Computed properties of HfPt2Ga (P63/mmc)

This crystal was built from TiPt2Ga (P63/mmc) by replacing Ti by Hf.

Our DFT code relaxed the cell in r2SCAN, with our DFT code's soft PAW datasets, plane waves to 500 eV, Gaussian smearing of 0.1 eV. A copy was also relaxed with the hybrid HSE06 (our DFT code), PBEsol (our DFT code) and the machine-learned potential SevenNet-l3i5.

Computing times, on virtual CPUs of a shared AMD EPYC server
Method | k-points | One run
r2SCAN (our DFT code) | 10×10×5 | 52 s on 1 CPU
PBEsol (our DFT code) | 10×10×5 | 32 s on 1 CPU
mBEEF (VASP) | 10×10×5 | not given
r2SCAN (our DFT code, second run) | 10×10×5 | 33 s on 1 CPU
HSE06 (our DFT code) | 8×8×4 | 34 s on 8 CPUs
SevenNet-l3i5 | n/a | under 1 s on 1 CPU
One run is the wall time to compute the 8-atom cell from scratch, at fixed geometry with those k-points, plus any analysis of its bands, orbitals and charges, which differs between methods.

HSE06 tends to make a metal's bands too wide and its moments too large, so a GGA is often nearer to measurement. The density of states is a broadened average over interpolated bands, and can be 20% or more from the value at the Fermi level itself.

The crystal is hexagonal (P63/mmc). Its primitive cell in fractional coordinates:
a, b, c = 4.272, 4.272, 8.606 Å; α, β, γ = 90°, 90°, 120°
Hf 0.3333 0.6667 0.25
Hf 0.6667 0.3333 0.75
Ga 0 0 0
Ga 0 0 0.5
Pt 0.3333 0.6667 0.5885
Pt 0.6667 0.3333 0.4115
Pt 0.6667 0.3333 0.0885
Pt 0.3333 0.6667 0.9115

Property | r2SCAN | HSE06 | PBEsol | SevenNet-l3i5
Formation energy (eV/atom) | −1.079 | −1.186 | −1.004 | −0.988
Volume per atom (Å³) | 17.00 | 17.02 | 16.77 | 17.24
Bulk modulus (GPa) | 201 | n/a | 203 | 164
Density of states at E_F (states/eV per atom) | 0.38 | 0.29 | 0.42 | n/a
Shear modulus (GPa) | 73 | n/a | 72 | 32
Debye temperature from elasticity (K) | 281 | n/a | 279 | 187
Highest phonon at Γ (cm⁻¹) | n/a | 226 | 227 | 194

It has no band gap in r2SCAN, and the states at the Fermi level are mainly Hf d, Ga p and Pt d. It has none in HSE06 either.

At 0 K, PBEsol finds no imaginary vibration at the zone centre.